Relaxed structures: NbSe2

In NbSe2, one Nb atom in 12 (site 1 of 2) was replaced by V, Sb or Ta. All runs used one cell of 36 atoms, in which the atoms and the lattice relaxed.

NbSe2 (P63/mmc), relaxed in rVV10:
{"group": "P6_3/mmc", "cell": {"a": 3.514, "c": 25.246}, "sites": [["Nb", "2a", 0, 0, 0], ["Nb", "2b", 0, 0, 0.25], ["Se", "4f", "1/3", "2/3", 0.1831], ["Se", "4f", "1/3", "2/3", 0.5669]]}

V substituting for Nb (site 1 of 2) in NbSe2 (P63/mmc), 1 in 12, spin-polarized, relaxed in rVV10:
{"group": "P-31m", "cell": {"a": 6.082, "c": 25.218}, "sites": [["Nb", "1b", 0, 0, 0.5], ["Nb", "2c", "1/3", "2/3", 0], ["Nb", "2d", "1/3", "2/3", 0.5], ["Nb", "2e", 0, 0, 0.2493], ["Nb", "4h", "1/3", "2/3", 0.2493], ["Se", "6k", 0, 0.3248, 0.9351], ["Se", "6k", 0, 0.3332, 0.3163], ["Se", "6k", 0, 0.3333, 0.567], ["Se", "6k", 0, 0.3336, 0.1824], ["V", "1a", 0, 0, 0]]}

V substituting for Nb (site 1 of 2) in NbSe2 (P63/mmc), 1 in 12, spin-polarized, relaxed in r2SCAN+D3(BJ) (doubtful):
{"group": "P-31m", "cell": {"a": 6.016, "c": 25.114}, "sites": [["Nb", "1b", 0, 0, 0.5], ["Nb", "2c", "1/3", "2/3", 0], ["Nb", "2d", "1/3", "2/3", 0.5], ["Nb", "2e", 0, 0, 0.2495], ["Nb", "4h", "1/3", "2/3", 0.2496], ["Se", "6k", 0, 0.3269, 0.9361], ["Se", "6k", 0, 0.3333, 0.3157], ["Se", "6k", 0, 0.3333, 0.5657], ["Se", "6k", 0, 0.3336, 0.1834], ["V", "1a", 0, 0, 0]]}

V substituting for Nb (site 1 of 2) in NbSe2 (P63/mmc), 1 in 12, spin-polarized, relaxed in HSE06+D3(BJ) (doubtful):
{"group": "P-31m", "cell": {"a": 5.891, "c": 24.071}, "sites": [["Nb", "1b", 0, 0, 0.5], ["Nb", "2c", "1/3", "2/3", 0], ["Nb", "2d", "1/3", "2/3", 0.5], ["Nb", "2e", 0, 0, 0.2496], ["Nb", "4h", "1/3", "2/3", 0.2496], ["Se", "6k", 0, 0.3293, 0.9329], ["Se", "6k", 0, 0.3333, 0.3186], ["Se", "6k", 0, 0.3334, 0.5689], ["Se", "6k", 0, 0.3337, 0.1806], ["V", "1a", 0, 0, 0]]}

Sb substituting for Nb (site 1 of 2) in NbSe2 (P63/mmc), 1 in 12, relaxed in rVV10:
{"group": "P-31m", "cell": {"a": 6.209, "c": 24.881}, "sites": [["Nb", "1b", 0, 0, 0.5], ["Nb", "2c", "1/3", "2/3", 0], ["Nb", "2d", "1/3", "2/3", 0.5], ["Nb", "2e", 0, 0, 0.2495], ["Nb", "4h", "1/3", "2/3", 0.2499], ["Sb", "1a", 0, 0, 0], ["Se", "6k", 0, 0.3331, 0.3165], ["Se", "6k", 0, 0.3333, 0.5665], ["Se", "6k", 0, 0.3338, 0.1829], ["Se", "6k", 0, 0.3553, 0.9323]]}

Sb substituting for Nb (site 1 of 2) in NbSe2 (P63/mmc), 1 in 12, relaxed in r2SCAN+D3(BJ):
{"group": "P-31m", "cell": {"a": 6.115, "c": 24.708}, "sites": [["Nb", "1b", 0, 0, 0.5], ["Nb", "2c", "1/3", "2/3", 0], ["Nb", "2d", "1/3", "2/3", 0.5], ["Nb", "2e", 0, 0, 0.2495], ["Nb", "4h", "1/3", "2/3", 0.2499], ["Sb", "1a", 0, 0, 0], ["Se", "6k", 0, 0.333, 0.3159], ["Se", "6k", 0, 0.3333, 0.5657], ["Se", "6k", 0, 0.3341, 0.1837], ["Se", "6k", 0, 0.3503, 0.9335]]}

Sb substituting for Nb (site 1 of 2) in NbSe2 (P63/mmc), 1 in 12, relaxed in HSE06+D3(BJ):
{"group": "P-31m", "cell": {"a": 5.985, "c": 23.53}, "sites": [["Nb", "1b", 0, 0, 0.5], ["Nb", "2c", "1/3", "2/3", 0], ["Nb", "2d", "1/3", "2/3", 0.5], ["Nb", "2e", 0, 0, 0.2493], ["Nb", "4h", "1/3", "2/3", 0.2498], ["Sb", "1a", 0, 0, 0], ["Se", "6k", 0, 0.333, 0.3189], ["Se", "6k", 0, 0.3332, 0.5695], ["Se", "6k", 0, 0.3345, 0.1803], ["Se", "6k", 0, 0.3524, 0.9297]]}

Ta substituting for Nb (site 1 of 2) in NbSe2 (P63/mmc), 1 in 12, relaxed in rVV10:
{"group": "P-31m", "cell": {"a": 6.088, "c": 25.27}, "sites": [["Nb", "1b", 0, 0, 0.5], ["Nb", "2c", "1/3", "2/3", 0], ["Nb", "2d", "1/3", "2/3", 0.5], ["Nb", "2e", 0, 0, 0.25], ["Nb", "4h", "1/3", "2/3", 0.2501], ["Se", "6k", 0, 0.3315, 0.9334], ["Se", "6k", 0, 0.3333, 0.3168], ["Se", "6k", 0, 0.3333, 0.5668], ["Se", "6k", 0, 0.3334, 0.1832], ["Ta", "1a", 0, 0, 0]]}

Ta substituting for Nb (site 1 of 2) in NbSe2 (P63/mmc), 1 in 12, relaxed in r2SCAN+D3(BJ):
{"group": "P-31m", "cell": {"a": 6.014, "c": 24.971}, "sites": [["Nb", "1b", 0, 0, 0.5], ["Nb", "2c", "1/3", "2/3", 0], ["Nb", "2d", "1/3", "2/3", 0.5], ["Nb", "2e", 0, 0, 0.2501], ["Nb", "4h", "1/3", "2/3", 0.2501], ["Se", "6k", 0, 0.3313, 0.9341], ["Se", "6k", 0, 0.3333, 0.3163], ["Se", "6k", 0, 0.3333, 0.5661], ["Se", "6k", 0, 0.3334, 0.1839], ["Ta", "1a", 0, 0, 0]]}

Ta substituting for Nb (site 1 of 2) in NbSe2 (P63/mmc), 1 in 12, relaxed in HSE06+D3(BJ):
{"group": "P-31m", "cell": {"a": 5.864, "c": 23.91}, "sites": [["Nb", "1b", 0, 0, 0.5], ["Nb", "2c", "1/3", "2/3", 0], ["Nb", "2d", "1/3", "2/3", 0.5], ["Nb", "2e", 0, 0, 0.2501], ["Nb", "4h", "1/3", "2/3", 0.2502], ["Se", "6k", 0, 0.3325, 0.9303], ["Se", "6k", 0, 0.3333, 0.3195], ["Se", "6k", 0, 0.3333, 0.5698], ["Se", "6k", 0, 0.3335, 0.1807], ["Ta", "1a", 0, 0, 0]]}
